Crystal record: RbNiGaF6 (Imma)

The starting structure is that of CsMgGaF6 (Imma), with Mg replaced by Ni, and Cs replaced by Rb.

Method
VASP relaxed the atoms and the lattice in PBE+U, with PBE PAW potentials (F, Ni_pv, Ga_d, Rb_sv), a 520 eV cutoff, Gaussian smearing of 0.05 eV, U = 6.2 eV on Ni d and 4×4×4 k-points along the computed cell's own vectors. r2SCAN was run once at that geometry, with no U, from the same starting spins. The spins are collinear and spin–orbit coupling is left out, so no moment has an orbital part. An atom's moment is the part within a sphere round it, so the atoms' moments needn't add up to the cell's. In a test, such moments on V to Ni lay typically 0.2 to 0.4 μB from measured ordered moments. In a test, a search of spin orders like the one below ended with antiparallel spins for three in four known antiferromagnets, and with parallel ones for seven in eight ferromagnets.

Computing times, on virtual CPUs of a shared Intel Xeon server
Method | k-points | Work | Runs | Total CPU time
PBE+U (VASP) | 4×4×4 | 1 cell of 18 atoms, relaxed | 5 | 2.4 h
r2SCAN (VASP) | 4×4×4 | 1 cell of 18 atoms, fixed geometry | 1 | 76 min
A total includes any relaxation, mostly from another method's geometry, and further runs for band edges, spin states, other properties or references, whose cells and meshes can differ.

The PBE+U formation energy is against the pure elements, each relaxed by the same method but with no U on Ni. It includes the fitted corrections of Wang et al. (2021) that the Materials Project uses: −0.462 eV for each F and −2.541 eV for each Ni. In a test on known compounds, such values lay typically 0.05 eV per atom from measured enthalpies, and over 0.18 in one case of ten. It doesn't show whether the crystal is stable against other compounds.

Structure
The crystal is orthorhombic (Imma). Its 18-atom cell in extended XYZ format, in Å:
18
Lattice="-3.6265 3.6939 5.164 3.6265 -3.6939 5.164 3.6265 3.6939 -5.164" pbc="T T T"
F 0 5.541 0.654
F 3.626 1.847 1.773
F 2.252 3.349 3.895
F 1.374 4.039 -1.269
F -2.252 3.349 3.895
F 2.252 0.345 3.895
F 3.626 -1.847 4.51
F 0 1.847 3.391
F 1.374 0.345 1.269
F 2.252 -0.345 6.433
F 5.878 0.345 1.269
F 1.374 3.349 1.269
Ni -1.813 1.847 2.582
Ni 1.813 1.847 2.582
Ga 0 3.694 0
Ga 0 0 0
Rb 0 1.847 6.331
Rb 3.626 1.847 -1.167

Spin moments in μB, in the same order of atoms:
PBE+U: 0.00 0.00 −0.02 0.02 0.02 −0.02 0.00 0.00 −0.02 0.02 0.02 −0.02 1.84 −1.84 0.00 0.00 0.00 0.00
r2SCAN: 0.00 0.00 −0.03 0.03 0.03 −0.03 0.00 0.00 −0.03 0.03 0.03 −0.03 1.76 −1.76 0.00 0.00 0.00 0.00

Results
Property | Method and value
Net spin moment of the 18-atom cell | PBE+U gives 0.00 μB, r2SCAN gives 0.00 μB
Formation energy | PBE+U gives −2.824 eV/atom
Volume | PBE+U gives 15.37 Å³ per atom

In PBE+U the state given has antiparallel spins that cancel, and a gap at the computed k-points. Its spins started with sizes of 3 μB on Ni. The crystal was first relaxed from a start with parallel spins, and one other pattern of signs was then tried at that geometry. That lay 5 meV per atom of Ni below the first state, so it was relaxed in its turn and is the one given. The first had parallel spins, with a net moment of 4.00 μB for this cell. So small a difference leaves the true order open. The relaxation kept the symmetry of the atoms and their starting spins. Any distortions of under 0.02 Å were then averaged out.